Relaxed structures: CaPtAs

In CaPtAs, one Ca atom in 8 (next to 4 As and 6 Pt) was replaced by Sc, Ba or Hf. All runs used one cell of 24 atoms, in which the atoms and the lattice relaxed.

CaPtAs (Pmc21), relaxed in r2SCAN:
{"group": "Pmc2_1", "cell": {"a": 4.392, "b": 8.67, "c": 6.712}, "sites": [["As", "2b", 0.5, 0.1139, 0.3223], ["As", "2b", 0.5, 0.4332, 0.737], ["Ca", "2a", 0, 0.0889, 0.0008], ["Ca", "2a", 0, 0.3671, 0.4321], ["Pt", "2b", 0.5, 0.1588, 0.6944], ["Pt", "2b", 0.5, 0.3226, 0.0632]]}

CaPtAs (Pmc21), relaxed in PBEsol:
{"group": "Pmc2_1", "cell": {"a": 4.373, "b": 8.627, "c": 6.645}, "sites": [["As", "2b", 0.5, 0.1127, 0.3226], ["As", "2b", 0.5, 0.4342, 0.7363], ["Ca", "2a", 0, 0.0894, 0.0005], ["Ca", "2a", 0, 0.3661, 0.4321], ["Pt", "2b", 0.5, 0.1589, 0.6942], ["Pt", "2b", 0.5, 0.3212, 0.0641]]}

CaPtAs (Pmc21), relaxed in HSE06:
{"group": "Pmc2_1", "cell": {"a": 4.419, "b": 8.659, "c": 6.692}, "sites": [["As", "2b", 0.5, 0.1141, 0.3225], ["As", "2b", 0.5, 0.4331, 0.7361], ["Ca", "2a", 0, 0.0888, 0.0012], ["Ca", "2a", 0, 0.3683, 0.4325], ["Pt", "2b", 0.5, 0.1592, 0.695], ["Pt", "2b", 0.5, 0.323, 0.0625]]}

CaPtAs (Pmc21), relaxed in HSE12+SOC:
{"group": "Pmc2_1", "cell": {"a": 4.42, "b": 8.642, "c": 6.673}, "sites": [["As", "2b", 0.5, 0.114, 0.3226], ["As", "2b", 0.5, 0.4332, 0.7361], ["Ca", "2a", 0, 0.0889, 0.0011], ["Ca", "2a", 0, 0.3679, 0.4325], ["Pt", "2b", 0.5, 0.1596, 0.6953], ["Pt", "2b", 0.5, 0.3233, 0.0623]]}

Sc substituting for Ca (next to 4 As and 6 Pt) in CaPtAs (Pmc21), 1 in 8, relaxed in r2SCAN:
24
Lattice="-4.3185 -0.0255 -6.7135 4.3185 -0.0255 -6.7135 0 -8.6325 -0.0332" pbc="T T T"
Ca 0 -3.241 -12.993
Ca 0 -0.794 -10.03
Ca 0 -5.516 -9.709
As -2.187 -7.685 -8.889
As 2.187 -7.685 -8.889
As -2.015 -3.797 -8.302
As 2.015 -3.797 -8.302
Pt -2.279 -1.415 -8.024
Pt 2.279 -1.415 -8.024
Pt -2.432 -5.91 -7.133
Pt 2.432 -5.91 -7.133
Ca 0 -7.791 -6.716
Ca 0 -3.108 -6.271
As -2.226 -0.998 -5.536
As 2.226 -0.998 -5.536
As -2.026 -4.902 -4.99
As 2.026 -4.902 -4.99
Pt -2.277 -7.285 -4.699
Pt 2.277 -7.285 -4.699
Pt -2.209 -2.811 -3.78
Pt 2.209 -2.811 -3.78
Ca 0 -0.764 -3.421
Ca 0 -5.433 -2.898
Sc 0 -7.924 -0.06

Sc substituting for Ca (next to 4 As and 6 Pt) in CaPtAs (Pmc21), 1 in 8, relaxed in PBEsol:
24
Lattice="-4.2916 -0.0254 -6.6492 4.2916 -0.0254 -6.6492 0 -8.5808 -0.033" pbc="T T T"
Ca 0 -3.23 -12.866
Ca 0 -0.797 -9.92
Ca 0 -5.504 -9.642
As -2.163 -7.644 -8.804
As 2.163 -7.644 -8.804
As -1.96 -3.784 -8.214
As 1.96 -3.784 -8.214
Pt -2.287 -1.413 -7.949
Pt 2.287 -1.413 -7.949
Pt -2.45 -5.878 -7.069
Pt 2.45 -5.878 -7.069
Ca 0 -7.718 -6.645
Ca 0 -3.039 -6.205
As -2.218 -0.989 -5.482
As 2.218 -0.989 -5.482
As -1.957 -4.87 -4.95
As 1.957 -4.87 -4.95
Pt -2.271 -7.238 -4.649
Pt 2.271 -7.238 -4.649
Pt -2.198 -2.795 -3.75
Pt 2.198 -2.795 -3.75
Ca 0 -0.75 -3.397
Ca 0 -5.395 -2.854
Sc 0 -7.9 -0.061

Sc substituting for Ca (next to 4 As and 6 Pt) in CaPtAs (Pmc21), 1 in 8, relaxed in HSE06:
24
Lattice="-4.3444 -0.0242 -6.684 4.3444 -0.0242 -6.684 0 -8.6224 -0.0315" pbc="T T T"
Ca 0 -3.238 -12.939
Ca 0 -0.793 -9.984
Ca 0 -5.496 -9.66
As -2.206 -7.678 -8.853
As 2.206 -7.678 -8.853
As -2.042 -3.791 -8.259
As 2.042 -3.791 -8.259
Pt -2.285 -1.415 -7.988
Pt 2.285 -1.415 -7.988
Pt -2.441 -5.899 -7.102
Pt 2.441 -5.899 -7.102
Ca 0 -7.778 -6.69
Ca 0 -3.115 -6.247
As -2.235 -0.992 -5.51
As 2.235 -0.992 -5.51
As -2.054 -4.896 -4.962
As 2.054 -4.896 -4.962
Pt -2.294 -7.269 -4.68
Pt 2.294 -7.269 -4.68
Pt -2.225 -2.809 -3.759
Pt 2.225 -2.809 -3.759
Ca 0 -0.776 -3.402
Ca 0 -5.418 -2.894
Sc 0 -7.913 -0.063

Ba substituting for Ca (next to 4 As and 6 Pt) in CaPtAs (Pmc21), 1 in 8, relaxed in r2SCAN:
24
Lattice="-4.4884 0.0321 -6.7647 4.4884 0.0321 -6.7647 0 -8.6521 0.0416" pbc="T T T"
Ba 0 -7.609 -13.401
Ca 0 -3.073 -13.052
Ca 0 -0.796 -10.143
Ca 0 -5.388 -9.617
As -2.183 -7.611 -8.933
As 2.183 -7.611 -8.933
As -2.391 -3.708 -8.347
As 2.391 -3.708 -8.347
Pt -2.153 -1.339 -8.082
Pt 2.153 -1.339 -8.082
Pt -1.974 -5.781 -7.168
Pt 1.974 -5.781 -7.168
Ca 0 -7.969 -6.767
Ca 0 -3.204 -6.316
As -2.187 -1.005 -5.531
As 2.187 -1.005 -5.531
As -2.379 -4.891 -4.982
As 2.379 -4.891 -4.982
Pt -2.084 -7.251 -4.641
Pt 2.084 -7.251 -4.641
Pt -2.177 -2.806 -3.783
Pt 2.177 -2.806 -3.783
Ca 0 -0.757 -3.341
Ca 0 -5.446 -3.039

Ba substituting for Ca (next to 4 As and 6 Pt) in CaPtAs (Pmc21), 1 in 8, relaxed in PBEsol:
24
Lattice="-4.4525 0.0297 -6.7081 4.4525 0.0297 -6.7081 0 -8.599 0.0384" pbc="T T T"
Ba 0 -7.563 -13.292
Ca 0 -3.025 -12.936
Ca 0 -0.788 -10.063
Ca 0 -5.358 -9.532
As -2.175 -7.573 -8.857
As 2.175 -7.573 -8.857
As -2.406 -3.698 -8.276
As 2.406 -3.698 -8.276
Pt -2.139 -1.335 -8.01
Pt 2.139 -1.335 -8.01
Pt -1.939 -5.758 -7.114
Pt 1.939 -5.758 -7.114
Ca 0 -7.934 -6.712
Ca 0 -3.184 -6.264
As -2.17 -0.993 -5.489
As 2.17 -0.993 -5.489
As -2.383 -4.854 -4.946
As 2.383 -4.854 -4.946
Pt -2.078 -7.209 -4.603
Pt 2.078 -7.209 -4.603
Pt -2.165 -2.781 -3.756
Pt 2.165 -2.781 -3.756
Ca 0 -0.754 -3.306
Ca 0 -5.436 -3.029

Ba substituting for Ca (next to 4 As and 6 Pt) in CaPtAs (Pmc21), 1 in 8, relaxed in HSE06:
24
Lattice="-4.5071 0.0282 -6.744 4.5071 0.0282 -6.744 0 -8.6489 0.0365" pbc="T T T"
Ba 0 -7.645 -13.377
Ca 0 -3.101 -13.02
Ca 0 -0.799 -10.113
Ca 0 -5.395 -9.601
As -2.19 -7.614 -8.914
As 2.19 -7.614 -8.914
As -2.36 -3.708 -8.32
As 2.36 -3.708 -8.32
Pt -2.18 -1.343 -8.059
Pt 2.18 -1.343 -8.059
Pt -2.021 -5.787 -7.145
Pt 2.021 -5.787 -7.145
Ca 0 -7.957 -6.752
Ca 0 -3.204 -6.292
As -2.194 -1.005 -5.519
As 2.194 -1.005 -5.519
As -2.358 -4.889 -4.959
As 2.358 -4.889 -4.959
Pt -2.108 -7.248 -4.64
Pt 2.108 -7.248 -4.64
Pt -2.194 -2.804 -3.768
Pt 2.194 -2.804 -3.768
Ca 0 -0.752 -3.346
Ca 0 -5.432 -3.008

Ba substituting for Ca (next to 4 As and 6 Pt) in CaPtAs (Pmc21), 1 in 8, relaxed in HSE12+SOC:
24
Lattice="-4.5094 0.0276 -6.7265 4.5094 0.0276 -6.7265 0 -8.6314 0.0357" pbc="T T T"
Ba 0 -7.636 -13.347
Ca 0 -3.094 -12.987
Ca 0 -0.799 -10.086
Ca 0 -5.39 -9.578
As -2.187 -7.599 -8.892
As 2.187 -7.599 -8.892
As -2.355 -3.703 -8.298
As 2.355 -3.703 -8.298
Pt -2.185 -1.345 -8.04
Pt 2.185 -1.345 -8.04
Pt -2.028 -5.774 -7.124
Pt 2.028 -5.774 -7.124
Ca 0 -7.938 -6.734
Ca 0 -3.196 -6.274
As -2.193 -1.003 -5.505
As 2.193 -1.003 -5.505
As -2.358 -4.879 -4.946
As 2.358 -4.879 -4.946
Pt -2.113 -7.231 -4.63
Pt 2.113 -7.231 -4.63
Pt -2.196 -2.801 -3.756
Pt 2.196 -2.801 -3.756
Ca 0 -0.75 -3.338
Ca 0 -5.418 -3.006

Hf substituting for Ca (next to 4 As and 6 Pt) in CaPtAs (Pmc21), 1 in 8, relaxed in r2SCAN:
24
Lattice="-4.2896 -0.0326 -6.7222 4.2896 -0.0326 -6.7222 0 -8.6337 -0.0423" pbc="T T T"
Ca 0 -3.259 -13.004
Ca 0 -0.819 -10.019
Ca 0 -5.517 -9.739
As -2.185 -7.695 -8.916
As 2.185 -7.695 -8.916
As -1.985 -3.809 -8.304
As 1.985 -3.809 -8.304
Pt -2.3 -1.425 -8.034
Pt 2.3 -1.425 -8.034
Pt -2.502 -5.921 -7.144
Pt 2.502 -5.921 -7.144
Ca 0 -7.755 -6.722
Ca 0 -3.087 -6.284
As -2.23 -1.012 -5.54
As 2.23 -1.012 -5.54
As -1.977 -4.908 -5.015
As 1.977 -4.908 -5.015
Pt -2.331 -7.291 -4.723
Pt 2.331 -7.291 -4.723
Pt -2.201 -2.826 -3.779
Pt 2.201 -2.826 -3.779
Ca 0 -0.768 -3.441
Ca 0 -5.428 -2.912
Hf 0 -7.946 -0.079

Hf substituting for Ca (next to 4 As and 6 Pt) in CaPtAs (Pmc21), 1 in 8, relaxed in PBEsol:
24
Lattice="-4.2576 -0.0291 -6.6666 4.2576 -0.0291 -6.6666 0 -8.5845 -0.0377" pbc="T T T"
Ca 0 -3.238 -12.887
Ca 0 -0.811 -9.93
Ca 0 -5.491 -9.674
As -2.162 -7.648 -8.841
As 2.162 -7.648 -8.841
As -1.941 -3.793 -8.223
As 1.941 -3.793 -8.223
Pt -2.303 -1.417 -7.972
Pt 2.303 -1.417 -7.972
Pt -2.511 -5.886 -7.081
Pt 2.511 -5.886 -7.081
Ca 0 -7.688 -6.663
Ca 0 -3.022 -6.224
As -2.218 -1.005 -5.492
As 2.218 -1.005 -5.492
As -1.917 -4.874 -4.977
As 1.917 -4.874 -4.977
Pt -2.315 -7.246 -4.677
Pt 2.315 -7.246 -4.677
Pt -2.184 -2.809 -3.747
Pt 2.184 -2.809 -3.747
Ca 0 -0.746 -3.427
Ca 0 -5.394 -2.871
Hf 0 -7.936 -0.085
